Crystal record: In2GaAl3P6 (Cm)

In2GaAl3P6 was modelled from In2GaAl3As6 (Cm; itself made from InAs by substitution) by replacing As by P.

VASP relaxed the cell in PBE, with PBE PAW potentials (Al, P, Ga_d, In_d), a 450 eV cutoff, Gaussian smearing of 0.02 eV. That geometry also served for the hybrid HSE06@PBE (GPAW). A copy was also relaxed with the machine-learned potential MACE-MPA-0.

Computing times, on virtual CPUs of a shared server
Method | k-points | One run
PBE (VASP) | 6×3×6 | not given
r2SCAN (VASP) | 6×3×6 | not given
HSE06@PBE (GPAW) | 4×2×4 | 6.4 min on 6 CPUs
MACE-MPA-0 | n/a | under 1 s on 1 CPU
One run is the wall time to compute the 12-atom cell from scratch, at fixed geometry with those k-points, plus any analysis of its bands, orbitals and charges, which differs between methods.

The formation energy's elemental references include orthorhombic P.

Property | Method and value
Band gap (eV) | PBE gives 1.47, HSE06@PBE gives 2.13
Formation energy (eV/atom) | PBE gives −0.447, MACE-MPA-0 gives −0.446
Volume per atom (Å³) | PBE gives 22.54, MACE-MPA-0 gives 22.60
Bulk modulus (GPa) | MACE-MPA-0 gives 85
Harmonic-mean electron mass (m_e) | PBE gives 0.371

In PBE the gap is indirect; the valence edge is mainly P p.

At 0 K, MACE-MPA-0 finds no imaginary vibration in a supercell of 24 atoms.

The crystal is monoclinic (Cm). Its primitive cell in POSCAR format:
In2GaAl3P6
1.0
0 0 3.9926
-7.9952 -0.0008 0
1.9938 -8.475 -1.9963
Al Ga P In
3 1 6 2
Direct
0.918 0.7139 0.8361
0.2495 0.8694 0.499
0.5858 0.0338 0.1716
0.5809 0.5502 0.1618
0.0077 0.9875 0.0153
0.0012 0.5154 0.0024
0.3385 0.6814 0.677
0.328 0.1526 0.656
0.6541 0.3302 0.3082
0.6695 0.8311 0.339
0.9201 0.2048 0.8402
0.2467 0.3796 0.4933